Relaxed structures: CaLaYAg

In CaLaYAg, every Ca atom was replaced by Na, Sc or Sr. Each began in the structure of CaLaYAg, and the atoms and the lattice relaxed within its symmetry.

CaLaYAg (P4mm), relaxed in PBEsol (our DFT code):
{"group": "P4mm", "cell": {"a": 3.616, "c": 8.984}, "sites": [["Ag", "1b", 0.5, 0.5, 0.7904], ["Ca", "1a", 0, 0, 0.0001], ["La", "1b", 0.5, 0.5, 0.3271], ["Y", "1a", 0, 0, 0.6041]]}

CaLaYAg (P4mm), relaxed in LDA (GPAW):
{"group": "P4mm", "cell": {"a": 3.568, "c": 8.782}, "sites": [["Ag", "1b", 0.5, 0.5, 0.7913], ["Ca", "1a", 0, 0, 0.0005], ["La", "1b", 0.5, 0.5, 0.3259], ["Y", "1a", 0, 0, 0.604]]}

CaLaYAg (P4mm), relaxed in optPBE-vdW (VASP):
{"group": "P4mm", "cell": {"a": 3.673, "c": 9.215}, "sites": [["Ag", "1b", 0.5, 0.5, 0.7919], ["Ca", "1a", 0, 0, 0.0003], ["La", "1b", 0.5, 0.5, 0.3263], ["Y", "1a", 0, 0, 0.6032]]}

NaLaYAg (P4mm), relaxed in LDA (GPAW):
{"group": "P4mm", "cell": {"a": 3.568, "c": 8.46}, "sites": [["Ag", "1b", 0.5, 0.5, 0.795], ["La", "1b", 0.5, 0.5, 0.3165], ["Na", "1a", 0, 0, 0.0017], ["Y", "1a", 0, 0, 0.6085]]}

NaLaYAg (P4mm), relaxed in optPBE-vdW (VASP):
{"group": "P4mm", "cell": {"a": 3.699, "c": 8.747}, "sites": [["Ag", "1b", 0.5, 0.5, 0.7956], ["La", "1b", 0.5, 0.5, 0.3179], ["Na", "1a", 0, 0, 0.0019], ["Y", "1a", 0, 0, 0.6063]]}

NaLaYAg (P4mm), relaxed in r2SCAN (our DFT code):
{"group": "P4mm", "cell": {"a": 3.654, "c": 9.01}, "sites": [["Ag", "1b", 0.5, 0.5, 0.7929], ["La", "1b", 0.5, 0.5, 0.3197], ["Na", "1a", 0, 0, 0.9975], ["Y", "1a", 0, 0, 0.6116]]}

ScLaYAg (P4mm), relaxed in LDA (GPAW):
{"group": "P4mm", "cell": {"a": 3.484, "c": 8.088}, "sites": [["Ag", "1b", 0.5, 0.5, 0.8247], ["La", "1b", 0.5, 0.5, 0.2898], ["Sc", "1a", 0, 0, 0.0083], ["Y", "1a", 0, 0, 0.5989]]}

ScLaYAg (P4mm), relaxed in optPBE-vdW (VASP):
{"group": "P4mm", "cell": {"a": 3.596, "c": 8.445}, "sites": [["Ag", "1b", 0.5, 0.5, 0.825], ["La", "1b", 0.5, 0.5, 0.289], ["Sc", "1a", 0, 0, 0.0069], ["Y", "1a", 0, 0, 0.6008]]}

ScLaYAg (P4mm), relaxed in r2SCAN (our DFT code) (doubtful: it relaxed to a cell whose proportions differ from the given one's by over 8%):
{"group": "P4mm", "cell": {"a": 3.51, "c": 8.965}, "sites": [["Ag", "1b", 0.5, 0.5, 0.8271], ["La", "1b", 0.5, 0.5, 0.2864], ["Sc", "1a", 0, 0, 0.9996], ["Y", "1a", 0, 0, 0.6086]]}

SrLaYAg (P4mm), relaxed in LDA (GPAW):
{"group": "P4mm", "cell": {"a": 3.646, "c": 8.997}, "sites": [["Ag", "1b", 0.5, 0.5, 0.7752], ["La", "1b", 0.5, 0.5, 0.3395], ["Sr", "1a", 0, 0, 0.0028], ["Y", "1a", 0, 0, 0.6043]]}

SrLaYAg (P4mm), relaxed in optPBE-vdW (VASP):
{"group": "P4mm", "cell": {"a": 3.768, "c": 9.383}, "sites": [["Ag", "1b", 0.5, 0.5, 0.7755], ["La", "1b", 0.5, 0.5, 0.3402], ["Sr", "1a", 0, 0, 0.0031], ["Y", "1a", 0, 0, 0.6029]]}

SrLaYAg (P4mm), relaxed in r2SCAN (our DFT code):
{"group": "P4mm", "cell": {"a": 3.72, "c": 9.756}, "sites": [["Ag", "1b", 0.5, 0.5, 0.7739], ["La", "1b", 0.5, 0.5, 0.3416], ["Sr", "1a", 0, 0, 0.9966], ["Y", "1a", 0, 0, 0.6097]]}

SrLaYAg (P4mm), held on the lattice of CaLaYAg, relaxed in PBEsol (our DFT code):
{"group": "P4mm", "cell": {"a": 3.616, "c": 8.984}, "sites": [["Ag", "1b", 0.5, 0.5, 0.7791], ["La", "1b", 0.5, 0.5, 0.336], ["Sr", "1a", 0, 0, 0.0057], ["Y", "1a", 0, 0, 0.6009]]}

SrLaYAg (P4mm), held on the lattice of CaLaYAg, relaxed in LDA (GPAW):
{"group": "P4mm", "cell": {"a": 3.568, "c": 8.781}, "sites": [["Ag", "1b", 0.5, 0.5, 0.7791], ["La", "1b", 0.5, 0.5, 0.3352], ["Sr", "1a", 0, 0, 0.0068], ["Y", "1a", 0, 0, 0.6006]]}

SrLaYAg (P4mm), held on the lattice of CaLaYAg, relaxed in optPBE-vdW (VASP):
{"group": "P4mm", "cell": {"a": 3.673, "c": 9.212}, "sites": [["Ag", "1b", 0.5, 0.5, 0.7798], ["La", "1b", 0.5, 0.5, 0.3358], ["Sr", "1a", 0, 0, 0.0058], ["Y", "1a", 0, 0, 0.6003]]}

SrLaYAg (P4mm), held on the lattice of CaLaYAg, relaxed in r2SCAN (our DFT code):
{"group": "P4mm", "cell": {"a": 3.616, "c": 9.642}, "sites": [["Ag", "1b", 0.5, 0.5, 0.7788], ["La", "1b", 0.5, 0.5, 0.3365], ["Sr", "1a", 0, 0, 0.9999], ["Y", "1a", 0, 0, 0.6065]]}
